LiBiHfZrO6 (I-4)

This crystal was built from NaLaTi2O6 (I-42m; itself made from SrTiO3 by substitution) by replacing Ti by Hf, then replacing 50% of the Hf by Zr in an ordered pattern, then replacing Na by Li, then replacing La by Bi.

Method
The geometry is from PBE (VASP, 520 eV cutoff) under symmetry constraints. Single-point runs followed with the hybrid HSE06@PBE (GPAW). Values from the machine-learned potential SevenNet-l3i5 follow a separate relaxation.

Computing times, on virtual CPUs of a shared server
Method | k-points | One run
PBE (VASP) | 7×7×7 | not given
r2SCAN (VASP) | 7×7×7 | not given
HSE06@PBE (GPAW) | 4×4×4 | 6 min on 4 CPUs
SevenNet-l3i5 | n/a | under 1 s on 1 CPU
One run is the wall time to compute the 10-atom cell from scratch, at fixed geometry with those k-points, plus any analysis of its bands, orbitals and charges, which differs between methods.

A machine-learned potential finds that this structure, once disturbed, distorts and gains at least 101 meV per atom. Spin-orbit coupling is left out of the properties listed below, though the crystal holds Bi.

Structure
The crystal is tetragonal (I-4). Its primitive cell in extended XYZ format, in Å:
10
Lattice="0.1697 -5.766 0 5.7685 0.0024 0 -2.9691 2.8818 4.0193" pbc="T T T"
O 1.415 -1.358 2.601
O 2.55 -0.498 0.011
O -2.396 0.348 4.008
O 4.369 -4.256 1.419
O 4.363 -1.434 2.01
O 1.406 1.436 2.01
Li 0 0 0
Zr 0.085 -2.883 2.01
Hf 2.884 0.001 2.01
Bi 2.969 -2.882 0

Properties
Property | Method and value
Band gap (eV) | PBE gives 2.26, HSE06@PBE gives 3.50
Formation energy (eV/atom) | PBE gives −2.578, SevenNet-l3i5 gives −2.538
Volume per atom (Å³) | PBE gives 13.37, SevenNet-l3i5 gives 13.50
Harmonic-mean electron mass (m_e) | PBE gives 0.486

In PBE the gap is nearly direct; the valence edge is mainly O p; the conduction edge is mainly Bi p.

Stability
At 0 K, SevenNet-l3i5 finds it unstable, with imaginary vibration at the zone centre (down to 262i cm⁻¹).